Relaxed structures: Ag2O3

In Ag2O3, one Ag atom in 12 was replaced by Pd or Bi. All runs used one cell of 30 atoms, in which the atoms and the lattice relaxed.

Pd substituting for Ag in Ag2O3 (Fdd2), 1 in 12, spin-polarized, relaxed in r2SCAN:
30
Lattice="5.3319 0.0018 5.504 5.179 0.0194 -5.3609 -5.2425 6.4859 -0.0817" pbc="T T T"
O 2.643 3.259 -3.028
O 5.252 0.082 -2.043
Ag 1.21 3.865 -1.835
Ag 3.972 2.663 -1.718
O 2.779 1.076 -1.285
O 2.396 5.449 -1.31
Ag -1.398 5.897 -0.944
Ag 6.613 0.632 -0.749
O -0.222 4.315 -0.462
O 5.355 2.226 -0.227
Ag -1.238 2.624 -0.028
Ag 6.495 3.882 0.092
O -2.807 5.405 0.428
O 8.077 1.07 0.612
O 2.685 3.245 0.604
Ag 1.411 0.615 0.926
Ag 3.892 5.896 0.963
O 0.21 2.199 1.362
O 5.087 4.343 1.485
O 0.092 6.444 1.472
Pd 4.084 2.643 1.798
Ag 1.275 3.851 1.823
O 2.91 1.081 2.258
O 2.487 5.405 2.354
Ag -1.339 5.881 2.683
Ag 6.687 0.601 2.823
O 5.489 2.201 3.192
O -0.155 4.311 3.227
O 2.68 3.146 4.209
O 5.35 0.02 5.184

Pd substituting for Ag in Ag2O3 (Fdd2), 1 in 12, spin-polarized, relaxed in PBEsol:
30
Lattice="5.2831 0.0118 5.5057 5.1691 0.0175 -5.399 -5.2081 6.4344 -0.0567" pbc="T T T"
O 2.625 3.234 -3.046
O 5.224 0.065 -2.078
Ag 3.968 2.639 -1.753
Ag 1.209 3.839 -1.837
O 2.762 1.075 -1.296
O 2.411 5.399 -1.306
Ag -1.382 5.852 -0.932
Ag 6.588 0.634 -0.795
O -0.197 4.286 -0.444
O 5.351 2.205 -0.291
Ag -1.224 2.606 -0.021
Ag 6.466 3.861 0.06
O -2.772 5.368 0.453
O 8.025 1.076 0.584
O 2.663 3.198 0.616
Ag 1.402 0.612 0.931
Ag 3.873 5.854 0.959
O 0.196 2.18 1.379
O 5.06 4.294 1.469
O 0.067 6.425 1.489
Pd 4.043 2.627 1.817
Ag 1.26 3.832 1.826
O 2.867 1.084 2.284
O 2.475 5.38 2.351
Ag -1.341 5.838 2.713
Ag 6.64 0.62 2.805
O 5.428 2.198 3.2
O -0.148 4.283 3.237
O 2.663 3.143 4.21
O 5.302 0.019 5.187

Bi substituting for Ag in Ag2O3 (Fdd2), 1 in 12, relaxed in r2SCAN:
30
Lattice="5.636 0.0636 5.6155 5.1357 0.1194 -5.1521 -5.274 6.5028 -0.2615" pbc="T T T"
O 2.791 3.415 -2.887
O 0.366 2.34 -2.192
O 5.428 0.131 -1.794
Ag 1.335 3.988 -1.691
Ag 4.09 2.754 -1.581
O 2.898 1.083 -1.26
O 2.484 5.551 -1.129
Ag -1.347 5.941 -1.015
Ag 6.755 0.743 -0.484
O -0.201 4.382 -0.402
O 5.529 2.357 -0.088
Ag -1.229 2.645 -0.045
Ag 6.735 4.044 0.141
O -2.854 5.403 0.222
O 2.79 3.306 0.59
O 8.272 1.233 0.834
Ag 1.372 0.572 0.954
Ag 4.068 6.061 0.989
O 0.256 2.254 1.369
O 5.305 4.565 1.514
O 5.448 0.298 1.821
Ag 1.345 3.929 1.775
Bi 4.275 2.616 1.996
O 2.858 0.932 2.287
O 2.603 5.456 2.309
Ag -1.263 5.904 2.621
Ag 6.985 0.706 3.067
O -0.029 4.382 3.205
O 3.114 3.187 4.129
O 5.618 0.174 5.252

Bi substituting for Ag in Ag2O3 (Fdd2), 1 in 12, relaxed in PBEsol:
30
Lattice="5.606 0.0649 5.631 5.1035 0.127 -5.1614 -5.2372 6.456 -0.2689" pbc="T T T"
O 2.781 3.403 -2.893
O 0.361 2.326 -2.174
O 5.399 0.135 -1.793
Ag 1.334 3.965 -1.691
Ag 4.073 2.74 -1.585
O 2.872 1.079 -1.256
O 2.484 5.514 -1.13
Ag -1.334 5.899 -1.022
Ag 6.719 0.747 -0.483
O -0.189 4.353 -0.398
O 5.502 2.355 -0.099
Ag -1.218 2.622 -0.047
Ag 6.7 4.026 0.134
O -2.825 5.36 0.22
O 2.774 3.285 0.566
O 8.213 1.233 0.848
Ag 1.362 0.565 0.957
Ag 4.049 6.023 0.98
O 0.245 2.235 1.379
O 5.296 4.547 1.507
O 5.411 0.326 1.825
Ag 1.344 3.901 1.767
Bi 4.249 2.6 2.005
O 2.815 0.92 2.309
O 2.602 5.417 2.305
Ag -1.252 5.86 2.615
Ag 6.948 0.708 3.076
O -0.01 4.355 3.205
O 3.101 3.158 4.144
O 5.588 0.185 5.264
